Crystal record: SrTiSb2 (R-3m)

The starting structure is a calculated one from the Alexandria database (agm001927996).

VASP relaxed the cell in r2SCAN, with PBE PAW potentials (Ti_sv, Sr_sv, Sb), a 450 eV cutoff, Gaussian smearing of 0.1 eV. That geometry also served for r2SCAN-L (VASP). A copy was also relaxed with PBEsol (VASP) and the machine-learned potential PET-OMAD-S.

Computing times, on virtual CPUs of a shared Intel Xeon server
Method | k-points | One run
r2SCAN (VASP) | 10×10×10 | not given
r2SCAN (GPAW) | 10×10×10 | 14 min on 8 CPUs
PBEsol (VASP) | 10×10×10 | not given
r2SCAN-L (VASP) | 10×10×10 | not given
HSE06 (VASP) | 6×6×6 | not given
HSEsol (VASP) | 6×6×6 | not given
PET-OMAD-S | n/a | under 1 s on 1 CPU
One run is the wall time to compute the 4-atom cell from scratch, at fixed geometry with those k-points, plus any analysis of its bands, orbitals and charges, which differs between methods.

The Fermi velocity is from interpolated bands, which at times puts it 10 to 20% too low. r2SCAN-L is an orbital-free form of r2SCAN, which takes the density's Laplacian in place of the kinetic energy density. The density of states is a broadened average over interpolated bands, and can be 20% or more from the value at the Fermi level itself.

Trigonal, R-3m (No. 166, hexagonal axes), with a = 4.191 Å, c = 22.436 Å
Ti 3b (0, 0, 1/2)
Sr 3a (0, 0, 0)
Sb 6c (0, 0, 0.2335)

At 0 K, PBEsol finds no imaginary vibration at the zone centre.

Property | r2SCAN | PBEsol | PET-OMAD-S | r2SCAN-L
Formation energy (eV/atom) | −0.808 | −0.662 | −0.676 | n/a
Volume per atom (Å³) | 28.45 | 27.22 | 27.27 | n/a
Bulk modulus (GPa) | n/a | 57 | 55 | n/a
Density of states at E_F (states/eV per atom) | 0.31 | 0.39 | n/a | 0.35
Shear modulus (GPa) | n/a | 27 | 29 | n/a
Debye temperature from elasticity (K) | n/a | 239 | 247 | n/a
Highest phonon at Γ (cm⁻¹) | n/a | 215 | 216 | n/a
Mean Fermi velocity (10⁵ m/s) | 4.3 | 4.2 | n/a | 3.8

It has no band gap in r2SCAN, and the states at the Fermi level are mainly Ti d.